SrHfSe3 (P-1)

SrHfSe3 was built from BaHfSe3 (P-1) by replacing Ba by Sr.

Method
Structure relaxed by HSE06 in our DFT code. Also run on that structure: r2SCAN+rVV10+SOC (our DFT code). Relaxed separately: r2SCAN (our DFT code).

Computing times, on virtual CPUs of a shared AMD EPYC server
Method | k-points | One run
HSE06 (our DFT code) | 3×3×3 | 76 s on 2 CPUs
r2SCAN (our DFT code) | 4×4×4 | 2.4 min on 1 CPU
r2SCAN+rVV10+SOC (our DFT code) | 4×4×4 | 70 s on 4 CPUs
DD-r2SCANH (VASP) | 2×2×3 | not given
One run is the wall time to compute the 10-atom cell from scratch, at fixed geometry with those k-points, plus any analysis of its bands, orbitals and charges, which differs between methods. One run of DD-r2SCANH (VASP) leaves out the run for its permittivity. Semilocal runs correct the energies, forces and stresses of HSE06 (our DFT code) for a coarse k-mesh, and a single run's time leaves them out.

The HSE06 k-mesh is coarse, which can put its gap about 0.05 eV off.

Properties
Property | HSE06 | r2SCAN | r2SCAN+rVV10+SOC
Band gap (eV) | 1.16 | 0.72 | 0.64
Formation energy (eV/atom) | −1.741 | −1.797 | n/a
Volume per atom (Å³) | 28.65 | 28.43 | n/a
Harmonic-mean electron mass (m_e) | n/a | 0.419 | n/a

In HSE06 the gap is direct. PBEsol in our DFT code disagrees on the band gap, giving 0.16 eV. Local-orbital PBEsol in the program GPAW disagrees on the band gap, giving 0.34 eV.

Stability
At 0 K, HSE06 finds no imaginary vibration at the zone centre, though PBEsol in our DFT code finds it unstable, with imaginary vibration at the zone centre (down to 42i cm⁻¹).

Structure
The crystal is triclinic (P-1). Its primitive cell in POSCAR format:
SrHfSe3
1.0
6.5304 -0.032 0.2623
-0.0015 7.0751 -0.1404
1.4115 3.3622 6.1899
Se Sr Hf
6 2 2
Direct
0.1939 0.0935 0.2423
0.8061 0.9065 0.7577
0.2206 0.6662 0.0871
0.7794 0.3338 0.9129
0.3349 0.2265 0.6669
0.6651 0.7735 0.3331
0.2041 0.6683 0.65
0.7959 0.3317 0.35
0 0 0
0.5 0 0

Sr has 6 Se at 3.13 to 3.24 Å.